Tetragonal V2CoIrSi2 from first principles

V2CoIrSi2 was modelled from NbCoSi (F-43m) by making a 2 + 2 superlattice of Co and Ir (001) planes (on the ordered crystal's own axes), then replacing Nb by V.

Method
We optimised the atoms and lattice with plane-wave HSE06 in VASP, keeping the symmetry. For comparison we relaxed it with r2SCAN (VASP).

Computing times, on virtual CPUs of a shared Intel Xeon server
Method | k-points | One run
HSE06 (VASP) | 3×3×1 | 5.8 min on 4 CPUs
r2SCAN (VASP) | 7×7×2 | 4.6 min on 2 CPUs
HLE17 (VASP) | 7×7×2 | 27 min on 2 CPUs
mBJ (VASP) | 7×7×2 | 25 min on 1 CPU
PBE0 (VASP) | 4×4×1 | 5 min on 8 CPUs
RPA@r2SCAN (VASP) | n/a | 4.1 h on 16 CPUs
One run is the wall time to compute the 12-atom cell from scratch, at fixed geometry with those k-points, plus any analysis of its bands, orbitals and charges, which differs between methods. Semilocal runs correct the energies, forces and stresses of HSE06 (VASP) for a coarse k-mesh, and a single run's time leaves them out. The RPA's time for a cell covers about twenty starts of its program, on the primitive cell and several k-meshes, which count as one run.

The properties listed below are for a state with no moment on Co. Spin-orbit coupling is left out of the properties listed below, though the crystal holds Ir. The HSE06 k-mesh is coarse, which can put its gap about 0.1 eV off.

Structure
The crystal is tetragonal (P-4m2). Its primitive cell in extended XYZ format, in Å:
12
Lattice="0 -3.8923 0 -3.8923 0 0 0 0 -11.157" pbc="T T T"
Si -1.946 -1.946 -0.152
Si -1.946 -1.946 -5.426
Si 0 0 -2.789
Si 0 0 -8.368
Ir -1.946 0 -9.845
Ir 0 -1.946 -6.89
Co -1.946 0 -4.099
Co 0 -1.946 -1.48
V 0 0 -0.188
V 0 0 -5.39
V -1.946 -1.946 -2.789
V -1.946 -1.946 -8.368

Stability
At 0 K, PBEsol in the program VASP finds no imaginary vibration at the zone centre, though the machine-learned potential SevenNet-0 finds it unstable, with imaginary vibration in a supercell of 48 atoms (down to 48i cm⁻¹). The RPA's numerical error is about 5 meV per atom in a crystal with a clear gap and 15 in one without, or at times three times that, so it doesn't resolve smaller differences. Its formation energies count from magnetic elements whose own energies can be 0.1 to 0.2 eV per atom off. In RPA@r2SCAN (VASP), at the HSE06 geometry, this crystal's formation energy from the elements is −0.495 eV/atom.

Properties
Band gap (eV): HSE06 gives 1.23, r2SCAN gives 0.48
Formation energy (eV/atom): HSE06 gives −0.618, r2SCAN gives −0.623
Volume per atom (Å³): HSE06 gives 14.09, r2SCAN gives 14.31
Harmonic-mean hole mass (m_e): r2SCAN gives 0.56

In HSE06 the gap is indirect; the conduction edge is mainly V d. PBE0 typically makes a semiconductor's gap 0.5 eV too wide. The hybrid PBE0 in the program VASP disagrees on the band gap, giving 1.81 eV. The machine-learned potential SevenNet-0 disagrees on the formation energy, giving −0.418 eV/atom.